Computed properties of TiFeO3 (R3m)

TiFeO3 was built from BiFeO3 (R3m) by replacing Bi by Ti.

Method
Structure relaxed by PBE in the program VASP. Relaxed separately: the machine-learned potential PET-OMat-S.

Computing times, on virtual CPUs of a shared server
Method | k-points | One run
PBE (VASP) | 7×7×7 | 3 min on 4 CPUs
PET-OMat-S | n/a | under 1 s on 1 CPU
One run is the wall time to compute the 10-atom cell from scratch, at fixed geometry with those k-points, plus any analysis of its bands, orbitals and charges, which differs between methods.

A machine-learned potential finds that this structure, once disturbed, distorts and gains at least 351 meV per atom. Bulk TiFeO3 was computed with one antiparallel order, which can lower its symmetry. At its relaxed geometry under PBE, the parallel order ends about 40 meV per magnetic atom higher, and no other order was tried.

Structure
Trigonal, R3m (No. 160, hexagonal axes), with a = 5.684 Å, c = 7.535 Å
O 9b (0.3470, 0.1735, 0.062)
Fe 3a (0, 0, 0.933)
Ti 3a (0, 0, 0.610)

Properties
Property | PBE | PET-OMat-S
Band gap (eV) | 0.18 | n/a
Formation energy (eV/atom) | −1.777 | n/a
Volume per atom (Å³) | 14.05 | 15.27

The PBE gap is so narrow that the bands may be crossed or inverted.

Experiment
A sample of this composition has been made, with a cell that fits R-3 (quoted by Iida et al., 2022).

Stability
At 0 K, PET-OMat-S finds it unstable, with imaginary vibration at the zone centre (down to 181i cm⁻¹).